Relaxed structures: CeS2

In CeS2, one S atom in 16 (8-fold site) was replaced by P, Se or I. All runs used one cell of 24 atoms, in which the atoms and the lattice relaxed.

P substituting for S (8-fold site) in CeS2 (P4/nmm), 1 in 16, spin-polarized, relaxed in PBEsol:
24
Lattice="-0.0127 0 -7.931 0.0158 7.9272 0 7.6899 3.9788 -3.9778" pbc="T T T"
Ce 5.518 3.963 -9.923
Ce 5.75 7.93 -9.891
S 7.686 10.13 -9.743
S 7.677 5.685 -9.628
Ce 1.982 1.916 -7.937
Ce 1.879 5.948 -7.937
S 4.8 5.964 -7.942
S 4.87 9.915 -7.942
S 7.682 5.685 -6.265
S 7.692 10.13 -6.149
S 2.722 3.965 -5.973
Ce 5.524 3.963 -5.962
S 2.857 7.934 -5.96
Ce 5.756 7.93 -5.996
P -0.002 0.22 -3.968
Ce 2.207 2.036 -3.972
S 0.059 3.992 -3.969
S 7.629 4.007 -3.981
Ce 2.115 5.999 -3.972
S 4.941 5.959 -3.976
S 7.694 7.803 -3.981
S 4.997 9.894 -3.976
S 2.728 3.965 -1.973
S 2.863 7.934 -1.986

Se substituting for S (8-fold site) in CeS2 (P4/nmm), 1 in 16, spin-polarized, relaxed in PBEsol:
{"group": "I-4m2", "cell": {"a": 7.992, "c": 15.245}, "sites": [["Ce", "8i", 0, 0.2453, 0.1135], ["Ce", "8i", 0, 0.2474, 0.6209], ["S", "2d", 0, 0.5, 0.75], ["S", "4e", 0, 0, 0.2486], ["S", "8h", 0.2428, 0.2572, 0.25], ["S", "8i", 0, 0.2506, 0.4331], ["S", "8i", 0, 0.2508, 0.9296], ["Se", "2c", 0, 0.5, 0.25]]}

I substituting for S (8-fold site) in CeS2 (P4/nmm), 1 in 16, spin-polarized, relaxed in PBEsol:
{"group": "I-4m2", "cell": {"a": 8.113, "c": 15.218}, "sites": [["Ce", "8i", 0, 0.2345, 0.1132], ["Ce", "8i", 0, 0.2459, 0.6195], ["I", "2c", 0, 0.5, 0.25], ["S", "2d", 0, 0.5, 0.75], ["S", "4e", 0, 0, 0.2488], ["S", "8h", 0.242, 0.258, 0.75], ["S", "8i", 0, 0.2509, 0.9308], ["S", "8i", 0, 0.2514, 0.4318]]}

I substituting for S (8-fold site) in CeS2 (P4/nmm), 1 in 16, spin-polarized, relaxed in r2SCAN (doubtful):
{"group": "I-4m2", "cell": {"a": 8.19, "c": 16.203}, "sites": [["Ce", "8i", 0, 0.2341, 0.1122], ["Ce", "8i", 0, 0.2439, 0.611], ["I", "2c", 0, 0.5, 0.25], ["S", "2d", 0, 0.5, 0.75], ["S", "4e", 0, 0, 0.2489], ["S", "8h", 0.2163, 0.2837, 0.75], ["S", "8i", 0, 0.2509, 0.4306], ["S", "8i", 0, 0.2529, 0.9346]]}
